Relaxed structures: Zr

The amount of Ca in strained Zr was varied, by putting it in place of one Zr atom in cells of 32, 16 and 8 atoms. In each cell the atoms and the lattice normal to the strained plane relaxed.

Zr (Cmcm), under -1.5% of biaxial strain in the (10-10) plane, relaxed in PBE (Quantum ESPRESSO):
{"group": "Cmcm", "cell": {"a": 3.174, "b": 5.688, "c": 5.096}, "sites": [["Zr", "4c", 0, 0.3399, 0.75]]}

Ca substituting for Zr in Zr (Cmcm), under -1.5% of biaxial strain in the (10-10) plane, 3.12% Ca, relaxed in PBE (Quantum ESPRESSO):
{"group": "Imm2", "cell": {"a": 10.192, "b": 12.697, "c": 11.429}, "sites": [["Ca", "2b", 0, 0.5, 0.455], ["Zr", "2a", 0, 0, 0.4552], ["Zr", "2a", 0, 0, 0.9553], ["Zr", "2b", 0, 0.5, 0.9553], ["Zr", "4c", 0.247, 0, 0.7895], ["Zr", "4c", 0.2499, 0, 0.2927], ["Zr", "4d", 0, 0.1247, 0.2056], ["Zr", "4d", 0, 0.1247, 0.7055], ["Zr", "4d", 0, 0.2469, 0.4564], ["Zr", "4d", 0, 0.2485, 0.9558], ["Zr", "4d", 0, 0.3733, 0.7102], ["Zr", "4d", 0, 0.3735, 0.2017], ["Zr", "8e", 0.2471, 0.1279, 0.0473], ["Zr", "8e", 0.2497, 0.251, 0.2956], ["Zr", "8e", 0.25, 0.3749, 0.0432]]}

Ca substituting for Zr in Zr (Cmcm), under -1.5% of biaxial strain in the (10-10) plane, 6.25% Ca, relaxed in PBE (Quantum ESPRESSO):
{"group": "Fmm2", "cell": {"a": 10.192, "b": 12.697, "c": 11.484}, "sites": [["Ca", "4a", 0, 0, 0.2045], ["Zr", "4a", 0, 0, 0.7057], ["Zr", "8b", 0.25, 0.25, 0.0463], ["Zr", "8c", 0, 0.1262, 0.4592], ["Zr", "8c", 0, 0.1264, 0.9536], ["Zr", "8c", 0, 0.2472, 0.7067], ["Zr", "8d", 0.2473, 0, 0.5377], ["Zr", "16e", 0.2474, 0.128, 0.7957]]}

Ca substituting for Zr in Zr (Cmcm), under -1.5% of biaxial strain in the (10-10) plane, 12.5% Ca, relaxed in PBE (Quantum ESPRESSO):
8
Lattice="-3.1743 -5.0962 0 3.1743 -5.0962 0 3.1743 0 5.8155" pbc="T T T"
Zr -1.587 -6.37 0.871
Zr 1.587 -6.37 0.871
Ca 0 -3.822 2.009
Zr 3.174 -3.822 1.989
Zr 0 -6.405 3.878
Zr 3.174 -6.336 3.878
Zr 1.588 -3.822 4.883
Zr 4.761 -3.822 4.883
